Crystal record: Mg3Cu2Zn (Cmmm)

Mg3Cu2Zn was derived from Mg3Au2Zn (Cmmm) by replacing Au by Cu.

Method
The geometry is from r2SCAN (VASP, 500 eV cutoff) under symmetry constraints. Values from the machine-learned potential PET-OMAD-S follow a separate relaxation.

Computing times, on virtual CPUs of a shared Intel Xeon server
Method | k-points | One run
r2SCAN (VASP) | 9×9×11 | not given
r2SCAN (GPAW) | 9×9×11 | 7.4 min on 8 CPUs
TM (VASP) | 9×9×11 | not given
PET-OMAD-S | n/a | under 1 s on 1 CPU
One run is the wall time to compute the 6-atom cell from scratch, at fixed geometry with those k-points, plus any analysis of its bands, orbitals and charges, which differs between methods.

The density of states is a broadened average over interpolated bands, and can be 20% or more from the value at the Fermi level itself.

Structure
The crystal is orthorhombic (Cmmm). Its primitive cell in fractional coordinates:
a, b, c = 7.1, 7.1, 3.125 Å; α, β, γ = 90°, 90°, 143.06°
Mg 0 0 0
Mg 0.6726 0.3274 0
Mg 0.3274 0.6726 0
Zn 0.5 0.5 0.5
Cu 0.8366 0.1634 0.5
Cu 0.1634 0.8366 0.5

Stability
At 0 K, PET-OMAD-S finds no imaginary vibration in a supercell of 24 atoms.

Properties
Formation energy (eV/atom): r2SCAN gives −0.076, PET-OMAD-S gives −0.071
Volume per atom (Å³): r2SCAN gives 15.78, PET-OMAD-S gives 15.65
Bulk modulus (GPa): PET-OMAD-S gives 65
Density of states at E_F (states/eV per atom): r2SCAN gives 0.29

It has no band gap in r2SCAN.